Relaxed structures: TaMnZn

In TaMnZn, every Ta atom was replaced by V, Hf or W. Each began in the structure of TaMnZn, and the atoms and the lattice relaxed within its symmetry.

HfMnZn (Ama2), held on the lattice of TaMnZn, relaxed in PBE (VASP):
{"group": "Ama2", "cell": {"a": 7.948, "b": 8.521, "c": 5.0}, "sites": [["Hf", "8c", 0.0632, 0.332, 0.009], ["Mn", "4b", 0.25, 0.0962, 0.7344], ["Mn", "4b", 0.25, 0.319, 0.5098], ["Zn", "4a", 0, 0, 0.991], ["Zn", "4b", 0.25, 0.0786, 0.2468]]}
